Relaxed structures: Ti2Si3C5

In Ti2Si3C5, every Ti atom was replaced by Zr or Hf. Each began in the structure of Ti2Si3C5, and the atoms and the lattice relaxed within its symmetry.

Ti2Si3C5 (I-4m2), relaxed in LDA (VASP):
{"group": "I-4m2", "cell": {"a": 3.132, "c": 22.761}, "sites": [["C", "2a", 0, 0, 0], ["C", "4e", 0, 0, 0.2032], ["C", "4e", 0, 0, 0.3907], ["Si", "2d", 0, 0.5, 0.75], ["Si", "4f", 0, 0.5, 0.1554], ["Ti", "4f", 0, 0.5, 0.5536]]}

Ti2Si3C5 (I-4m2), relaxed in BEEF-vdW (VASP):
{"group": "I-4m2", "cell": {"a": 3.168, "c": 23.027}, "sites": [["C", "2a", 0, 0, 0], ["C", "4e", 0, 0, 0.2034], ["C", "4e", 0, 0, 0.39], ["Si", "2d", 0, 0.5, 0.75], ["Si", "4f", 0, 0.5, 0.1559], ["Ti", "4f", 0, 0.5, 0.554]]}

Zr2Si3C5 (I-4m2), unstable to distortion according to a learned potential, relaxed in BEEF-vdW (VASP):
{"group": "I-4m2", "cell": {"a": 3.258, "c": 23.971}, "sites": [["C", "2a", 0, 0, 0], ["C", "4e", 0, 0, 0.2063], ["C", "4e", 0, 0, 0.3816], ["Si", "2d", 0, 0.5, 0.75], ["Si", "4f", 0, 0.5, 0.1613], ["Zr", "4f", 0, 0.5, 0.558]]}

Zr2Si3C5 (I-4m2), unstable to distortion according to a learned potential, relaxed in HSE06 (our DFT code):
{"group": "I-4m2", "cell": {"a": 3.245, "c": 23.771}, "sites": [["C", "2b", 0, 0, 0.5], ["C", "4e", 0, 0, 0.1181], ["C", "4e", 0, 0, 0.2937], ["Si", "2c", 0, 0.5, 0.25], ["Si", "4f", 0, 0.5, 0.6615], ["Zr", "4f", 0, 0.5, 0.0581]]}

Hf2Si3C5 (I-4m2), unstable to distortion according to a learned potential, relaxed in LDA (VASP):
{"group": "I-4m2", "cell": {"a": 3.214, "c": 23.498}, "sites": [["C", "2a", 0, 0, 0], ["C", "4e", 0, 0, 0.2057], ["C", "4e", 0, 0, 0.3835], ["Hf", "4f", 0, 0.5, 0.5572], ["Si", "2d", 0, 0.5, 0.75], ["Si", "4f", 0, 0.5, 0.1602]]}

Hf2Si3C5 (I-4m2), unstable to distortion according to a learned potential, relaxed in BEEF-vdW (VASP):
{"group": "I-4m2", "cell": {"a": 3.254, "c": 23.754}, "sites": [["C", "2a", 0, 0, 0], ["C", "4e", 0, 0, 0.2058], ["C", "4e", 0, 0, 0.3832], ["Hf", "4f", 0, 0.5, 0.5574], ["Si", "2d", 0, 0.5, 0.75], ["Si", "4f", 0, 0.5, 0.1604]]}

Hf2Si3C5 (I-4m2), unstable to distortion according to a learned potential, relaxed in HSE06 (our DFT code):
{"group": "I-4m2", "cell": {"a": 3.243, "c": 23.602}, "sites": [["C", "2b", 0, 0, 0.5], ["C", "4e", 0, 0, 0.117], ["C", "4e", 0, 0, 0.2941], ["Hf", "4f", 0, 0.5, 0.0576], ["Si", "2c", 0, 0.5, 0.25], ["Si", "4f", 0, 0.5, 0.6608]]}

Zr2Si3C5 (I-4m2), held on the lattice of Ti2Si3C5, relaxed in r2SCAN (our DFT code):
{"group": "I-4m2", "cell": {"a": 3.157, "c": 22.911}, "sites": [["C", "2a", 0, 0, 0], ["C", "4e", 0, 0, 0.2066], ["C", "4e", 0, 0, 0.3803], ["Si", "2d", 0, 0.5, 0.75], ["Si", "4f", 0, 0.5, 0.1621], ["Zr", "4f", 0, 0.5, 0.5587]]}

Zr2Si3C5 (I-4m2), held on the lattice of Ti2Si3C5, relaxed in PBEsol (our DFT code):
{"group": "I-4m2", "cell": {"a": 3.148, "c": 22.863}, "sites": [["C", "2a", 0, 0, 0], ["C", "4e", 0, 0, 0.2066], ["C", "4e", 0, 0, 0.3805], ["Si", "2d", 0, 0.5, 0.75], ["Si", "4f", 0, 0.5, 0.1619], ["Zr", "4f", 0, 0.5, 0.5586]]}

Zr2Si3C5 (I-4m2), held on the lattice of Ti2Si3C5, relaxed in BEEF-vdW (VASP):
{"group": "I-4m2", "cell": {"a": 3.168, "c": 23.025}, "sites": [["C", "2a", 0, 0, 0], ["C", "4e", 0, 0, 0.2066], ["C", "4e", 0, 0, 0.3804], ["Si", "2d", 0, 0.5, 0.75], ["Si", "4f", 0, 0.5, 0.162], ["Zr", "4f", 0, 0.5, 0.5586]]}

Zr2Si3C5 (I-4m2), held on the lattice of Ti2Si3C5, relaxed in HSE06 (our DFT code):
{"group": "I-4m2", "cell": {"a": 3.151, "c": 22.824}, "sites": [["C", "2a", 0, 0, 0], ["C", "4e", 0, 0, 0.2066], ["C", "4e", 0, 0, 0.3807], ["Si", "2d", 0, 0.5, 0.75], ["Si", "4f", 0, 0.5, 0.1622], ["Zr", "4f", 0, 0.5, 0.5586]]}
